Cubic Zr4Au4Al3Ga from first principles

Zr4Au4Al3Ga was built from ZrAuGa (F-43m) by replacing 75% of the Ga by Al in an ordered pattern.

Method
The geometry is from HSE06 (our DFT code, 420 eV cutoff) under symmetry constraints. Values from r2SCAN (our DFT code), the machine-learned potential MACE-MPA-0 and r2SCAN+D3(BJ)-ATM (our DFT code) follow a separate relaxation.

Computing times, on virtual CPUs of a shared Intel Xeon server
Method | k-points | One run
HSE06 (our DFT code) | 4×4×4 | 2 min on 2 CPUs
r2SCAN (our DFT code) | 4×4×4 | 52 s on 1 CPU
r2SCAN+D3(BJ)-ATM (our DFT code) | 4×4×4 | 34 s on 1 CPU
DD-r2SCANH (VASP) | 2×2×2 | not given
MACE-MPA-0 | n/a | under 1 s on 1 CPU
One run is the wall time to compute the 12-atom cell from scratch, at fixed geometry with those k-points, plus any analysis of its bands, orbitals and charges, which differs between methods. One run of DD-r2SCANH (VASP) leaves out the run for its permittivity.

Properties
Property | HSE06 | r2SCAN | MACE-MPA-0 | r2SCAN+D3(BJ)-ATM
Band gap (eV) | 0.89 | 0.77 | n/a | 0.77
Formation energy (eV/atom) | −0.641 | −0.665 | −0.478 | −0.649
Volume per atom (Å³) | 20.58 | 20.69 | 21.19 | 20.52
Bulk modulus (GPa) | 129 | 128 | 106 | n/a
Harmonic-mean electron mass (m_e) | 0.343 | 0.421 | n/a | 0.419
Shear modulus (GPa) | 62 | 59 | 43 | n/a
Debye temperature from elasticity (K) | 322 | 314 | 271 | n/a

In HSE06 the gap is direct in this ordered cell. LDA in the program GPAW disagrees on the band gap, giving 0.48 eV. PBEsol in our DFT code disagrees on the band gap, giving 0.49 eV.

Stability
At 0 K, PBEsol in our DFT code finds no imaginary vibration at the zone centre.

Structure
The crystal is cubic (P-43m). Its primitive cell in extended XYZ format, in Å:
12
Lattice="-6.2744 0 0 0 0 -6.2744 0 -6.2744 0" pbc="T T T"
Al -3.137 -3.137 -3.137
Al -3.137 0 0
Al 0 0 -3.137
Ga 0 -3.137 0
Zr 0 0 0
Zr 0 -3.137 -3.137
Zr -3.137 -3.137 0
Zr -3.137 0 -3.137
Au -1.579 -1.559 -1.579
Au -1.579 -4.716 -4.696
Au -4.696 -4.716 -1.579
Au -4.696 -1.559 -4.696